Relaxed structures: Be2NiZnAl2

Hydrostatic pressure was applied to Be2NiZnAl2. The atoms and the lattice relaxed at each pressure.

Be2NiZnAl2 (Pm), at 4 GPa, relaxed in PBE (VASP):
{"group": "Pm", "cell": {"a": 5.507, "b": 4.805, "c": 6.333, "beta": 114.04}, "sites": [["Al", "1a", 0.1339, 0, 0.4426], ["Al", "1a", 0.2861, 0, 0.8849], ["Al", "1a", 0.7102, 0, 0.7575], ["Al", "1b", 0.0055, 0.5, 0.697], ["Be", "1a", 0.7352, 0, 0.1278], ["Be", "1b", 0.3903, 0.5, 0.0418], ["Be", "1b", 0.672, 0.5, 0.8838], ["Be", "1b", 0.8678, 0.5, 0.2714], ["Ni", "2c", 0.0509, 0.2542, 0.0725], ["Zn", "2c", 0.5486, 0.2492, 0.3741]]}

Be2NiZnAl2 (Pm), at 8 GPa, relaxed in PBE (VASP):
{"group": "Pm", "cell": {"a": 5.427, "b": 4.756, "c": 6.262, "beta": 113.88}, "sites": [["Al", "1a", 0.1313, 0, 0.444], ["Al", "1a", 0.2869, 0, 0.8849], ["Al", "1a", 0.7122, 0, 0.7583], ["Al", "1b", 0.0119, 0.5, 0.6957], ["Be", "1a", 0.7334, 0, 0.1289], ["Be", "1b", 0.3944, 0.5, 0.0429], ["Be", "1b", 0.6673, 0.5, 0.8748], ["Be", "1b", 0.8646, 0.5, 0.2694], ["Ni", "2c", 0.0516, 0.2546, 0.0735], ["Zn", "2c", 0.5474, 0.2499, 0.3771]]}

Be2NiZnAl2 (Pm), at 12 GPa, relaxed in PBE (VASP):
{"group": "Pm", "cell": {"a": 5.356, "b": 4.714, "c": 6.198, "beta": 113.7}, "sites": [["Al", "1a", 0.1292, 0, 0.4451], ["Al", "1a", 0.2876, 0, 0.8848], ["Al", "1a", 0.7142, 0, 0.7589], ["Al", "1b", 0.0175, 0.5, 0.6946], ["Be", "1a", 0.7318, 0, 0.13], ["Be", "1b", 0.3978, 0.5, 0.0438], ["Be", "1b", 0.6627, 0.5, 0.8665], ["Be", "1b", 0.8623, 0.5, 0.2682], ["Ni", "2c", 0.052, 0.255, 0.0743], ["Zn", "2c", 0.5464, 0.2505, 0.3797]]}
